Relaxed structures: MnZn

In MnZn, every Zn atom was replaced by Al, Au or Hg. Each began in the structure of MnZn, and the atoms and the lattice relaxed within its symmetry.

MnAl (Pm-3m), held on the lattice of MnZn, spin-polarized, relaxed in PBE (VASP):
{"group": "Pm-3m", "cell": {"a": 3.026}, "sites": [["Al", "1b", 0.5, 0.5, 0.5], ["Mn", "1a", 0, 0, 0]]}
